Relaxed structures: CdS

One point defect at a time was put into strained CdS: S vacancy; S interstitial. The perfect cell has 36 atoms. Its lattice was held, and the atoms relaxed.

CdS (P63mc), under -1.6% of biaxial strain in the (0001) plane, relaxed in PBE (Quantum ESPRESSO):
{"group": "P6_3mc", "cell": {"a": 4.133, "c": 6.939}, "sites": [["Cd", "2b", "1/3", "2/3", 0.0037], ["S", "2b", "1/3", "2/3", 0.3733]]}

A neutral S vacancy in CdS (P63mc), under -1.6% of biaxial strain in the (0001) plane, 36-atom cell, relaxed in PBE (Quantum ESPRESSO):
{"group": "R3m", "cell": {"a": 12.399, "c": 20.817}, "sites": [["Cd", "3a", 0, 0, 0.285], ["Cd", "3a", 0, 0, 0.6122], ["Cd", "3a", 0, 0, 0.9159], ["Cd", "9b", 0.0858, 0.1717, 0.1113], ["Cd", "9b", 0.1046, 0.5523, 0.4413], ["Cd", "9b", 0.1076, 0.5538, 0.1134], ["Cd", "18c", 0.0008, 0.336, 0.9481], ["S", "3a", 0, 0, 0.4072], ["S", "3a", 0, 0, 0.7371], ["S", "9b", 0.105, 0.5525, 0.5669], ["S", "9b", 0.1093, 0.5547, 0.2373], ["S", "9b", 0.1093, 0.2187, 0.2364], ["S", "18c", 0.0068, 0.3259, 0.0712]]}

A neutral S interstitial in CdS (P63mc), under -1.6% of biaxial strain in the (0001) plane, 36-atom cell, relaxed in PBE (Quantum ESPRESSO):
37
Lattice="-6.1997 3.5794 -6.9391 0 7.1588 6.9391 6.1997 3.5794 -6.9391" pbc="T T T"
S 2.034 5.936 -11.355
S -2.1 5.903 -11.32
S -0.017 9.528 -11.24
S -0.004 5.928 -7.956
S -4.153 4.794 -7.806
S -2.141 8.4 -7.808
S 2.208 8.559 -7.833
S -0.058 11.979 -7.78
S 4.085 4.855 -7.735
Cd -0.001 9.523 -7.087
Cd -2.221 6.038 -6.772
Cd 2.204 6.27 -6.717
S -0.01 9.254 -4.553
S -0.058 2.37 -4.259
S -2.12 5.899 -4.266
S -4.157 9.518 -4.28
S 4.114 9.559 -4.274
S 2.104 5.905 -4.24
Cd -0.041 11.69 -3.919
Cd -4.196 4.681 -3.405
Cd 4.175 4.666 -3.395
Cd -0.013 4.78 -3.394
Cd -2.08 8.307 -3.431
Cd 2.06 8.315 -3.393
S 0.653 11.156 -1.496
S -2.076 8.396 -0.882
S -0.007 4.767 -0.826
S 2.06 8.263 -0.846
Cd -4.148 9.559 -0.018
Cd 4.032 9.601 -0.004
Cd -0.013 2.382 0.078
Cd 2.039 5.939 0.111
Cd -1.972 6.078 0.118
Cd -0.019 9.399 0.179
Cd -0.032 4.754 3.549
Cd 2.041 8.338 3.516
Cd -2.172 8.357 3.595
